Relaxed structures: Sn2Cu5Te7

The amount of In in Sn2Cu5Te7 was varied, by putting it in place of one Cu atom (site 2 of 3) in cells of 28 and 14 atoms. In each cell the atoms and the lattice relaxed.

In substituting for Cu (site 2 of 3) in Sn2Cu5Te7 (C2), 10% In, relaxed in PBEsol:
28
Lattice="-0.9535 -3.0379 -6.738 9.6547 6.0734 -0.0062 9.6591 -6.0803 -0.0057" pbc="T T T"
Cu 3.872 -4.68 -6.733
Te 8.704 0.141 -6.712
Sn 6.621 -1.615 -5.841
Te 11.889 -3.118 -5.724
Sn 16.261 -1.764 -5.686
Te 2.048 -3.307 -5.591
In 9.71 -4.593 -4.766
Cu 9.691 1.466 -4.761
Te 4.677 0.038 -4.727
Te 14.339 0.032 -4.735
Cu 2.984 -1.665 -3.893
Cu 12.593 -1.571 -3.808
Te 7.806 2.783 -3.677
Te 7.598 -3.126 -3.635
Te 10.56 -0.229 -3.068
Te 10.659 -6.474 -2.9
Cu 5.797 1.419 -2.897
Cu 5.733 -4.699 -2.85
Te 4.026 -3.012 -1.997
Te 13.713 -3.014 -2.046
Cu 8.648 -1.476 -1.982
Cu 8.633 4.444 -1.939
Te 6.621 -0.227 -1.134
Te 16.339 -0.237 -1.136
Sn 11.626 1.415 -1.076
Sn 11.804 -4.734 -0.961
Te 9.554 -3.066 -0.181
Cu 14.54 -1.685 -0.043

In substituting for Cu (site 2 of 3) in Sn2Cu5Te7 (C2), 20% In, relaxed in PBEsol:
14
Lattice="0.0128 -6.1721 0.0032 -0.9658 3.0916 -6.8189 9.7941 -0.0201 -0.0184" pbc="T T T"
Sn 6.642 -1.709 -5.834
Te 2.321 -3.253 -5.74
Te 4.709 0.058 -4.784
In 0.064 1.512 -4.796
Cu 3.052 -1.656 -3.882
Te 7.742 -3.236 -3.646
Te 0.993 -0.427 -2.969
Cu 5.83 -4.791 -2.917
Te 4.189 -3.03 -2.071
Cu 8.717 -1.542 -1.988
Te 6.711 -0.24 -1.17
Sn 2.149 -4.733 -1.042
Te 9.662 -3.075 -0.153
Cu 4.975 -1.733 -0.037
